Relaxed structures: TiWCo4

In TiWCo4, one Ti atom in 6 was replaced by Sc, V or Hf. All runs used one cell of 36 atoms, in which the atoms and the lattice relaxed.

TiWCo4 (P-6m2), spin-polarized, relaxed in r2SCAN:
{"group": "P-6m2", "cell": {"a": 4.721, "c": 7.674}, "sites": [["Co", "2h", "1/3", "2/3", 0.2515], ["Co", "3j", 0.5038, 0.0075, 0], ["Co", "3k", 0.1625, 0.325, 0.5], ["Ti", "2i", "2/3", "1/3", 0.3037], ["W", "2g", 0, 0, 0.1844]]}

Sc substituting for Ti in TiWCo4 (P-6m2), 1 in 6, spin-polarized, relaxed in r2SCAN:
{"group": "P31m", "cell": {"a": 8.202, "c": 7.691}, "sites": [["Co", "3c", 0, 0.1633, 0], ["Co", "3c", 0, 0.3336, 0.7485], ["Co", "3c", 0, 0.3357, 0.2513], ["Co", "3c", 0, 0.5046, 0.5], ["Co", "6d", 0.1642, 0.8278, 0.5007], ["Co", "6d", 0.1709, 0.5029, 0.9989], ["Sc", "1a", 0, 0, 0.3112], ["Ti", "1a", 0, 0, 0.702], ["Ti", "2b", "1/3", "2/3", 0.303], ["Ti", "2b", "1/3", "2/3", 0.697], ["W", "3c", 0, 0.6597, 0.1815], ["W", "3c", 0, 0.6664, 0.815]]}

Sc substituting for Ti in TiWCo4 (P-6m2), 1 in 6, spin-polarized, relaxed in PBEsol:
{"group": "P31m", "cell": {"a": 8.058, "c": 7.541}, "sites": [["Co", "3c", 0, 0.1653, 0.9976], ["Co", "3c", 0, 0.3338, 0.748], ["Co", "3c", 0, 0.3356, 0.2522], ["Co", "3c", 0, 0.503, 0.4997], ["Co", "6d", 0.1651, 0.8281, 0.5017], ["Co", "6d", 0.1685, 0.502, 0.0001], ["Sc", "1a", 0, 0, 0.3147], ["Ti", "1a", 0, 0, 0.6936], ["Ti", "2b", "1/3", "2/3", 0.3114], ["Ti", "2b", "1/3", "2/3", 0.6891], ["W", "3c", 0, 0.6621, 0.1762], ["W", "3c", 0, 0.6665, 0.8198]]}

V substituting for Ti in TiWCo4 (P-6m2), 1 in 6, spin-polarized, relaxed in r2SCAN:
{"group": "P31m", "cell": {"a": 8.17, "c": 7.657}, "sites": [["Co", "3c", 0, 0.1626, 0.001], ["Co", "3c", 0, 0.3335, 0.2503], ["Co", "3c", 0, 0.3342, 0.7483], ["Co", "3c", 0, 0.5038, 0.4997], ["Co", "6d", 0.1627, 0.8288, 0.5004], ["Co", "6d", 0.1701, 0.5043, 0.999], ["Ti", "1a", 0, 0, 0.3139], ["Ti", "2b", "1/3", "2/3", 0.3041], ["Ti", "2b", "1/3", "2/3", 0.6962], ["V", "1a", 0, 0, 0.698], ["W", "3c", 0, 0.6666, 0.1839], ["W", "3c", 0, 0.6747, 0.8139]]}

V substituting for Ti in TiWCo4 (P-6m2), 1 in 6, spin-polarized, relaxed in PBEsol:
{"group": "P31m", "cell": {"a": 8.016, "c": 7.519}, "sites": [["Co", "3c", 0, 0.4971, 0.5], ["Co", "3c", 0, 0.6664, 0.2517], ["Co", "3c", 0, 0.6678, 0.7484], ["Co", "3c", 0, 0.8354, 0.0001], ["Co", "6d", 0.1634, 0.3321, 0.5005], ["Co", "6d", 0.1685, 0.6663, 0.9999], ["Ti", "1a", 0, 0, 0.3189], ["Ti", "2b", "1/3", "2/3", 0.3133], ["Ti", "2b", "1/3", "2/3", 0.6877], ["V", "1a", 0, 0, 0.6904], ["W", "3c", 0, 0.3272, 0.8175], ["W", "3c", 0, 0.3335, 0.1777]]}

Hf substituting for Ti in TiWCo4 (P-6m2), 1 in 6, spin-polarized, relaxed in r2SCAN:
{"group": "P31m", "cell": {"a": 8.201, "c": 7.698}, "sites": [["Co", "3c", 0, 0.1638, 0.9995], ["Co", "3c", 0, 0.3334, 0.7487], ["Co", "3c", 0, 0.3362, 0.2515], ["Co", "3c", 0, 0.5043, 0.5], ["Co", "6d", 0.1639, 0.8279, 0.5012], ["Co", "6d", 0.1708, 0.5034, 0.9989], ["Hf", "1a", 0, 0, 0.3109], ["Ti", "1a", 0, 0, 0.704], ["Ti", "2b", "1/3", "2/3", 0.303], ["Ti", "2b", "1/3", "2/3", 0.696], ["W", "3c", 0, 0.661, 0.1813], ["W", "3c", 0, 0.666, 0.8145]]}

Hf substituting for Ti in TiWCo4 (P-6m2), 1 in 6, spin-polarized, relaxed in PBEsol:
{"group": "P31m", "cell": {"a": 8.058, "c": 7.551}, "sites": [["Co", "3c", 0, 0.1659, 0.0023], ["Co", "3c", 0, 0.335, 0.2522], ["Co", "3c", 0, 0.3361, 0.7479], ["Co", "3c", 0, 0.5033, 0.5004], ["Co", "6d", 0.1652, 0.8288, 0.4981], ["Co", "6d", 0.1686, 0.5018, 0.0001], ["Hf", "1a", 0, 0, 0.6861], ["Ti", "1a", 0, 0, 0.3042], ["Ti", "2b", "1/3", "2/3", 0.3112], ["Ti", "2b", "1/3", "2/3", 0.6877], ["W", "3c", 0, 0.661, 0.8244], ["W", "3c", 0, 0.667, 0.1803]]}
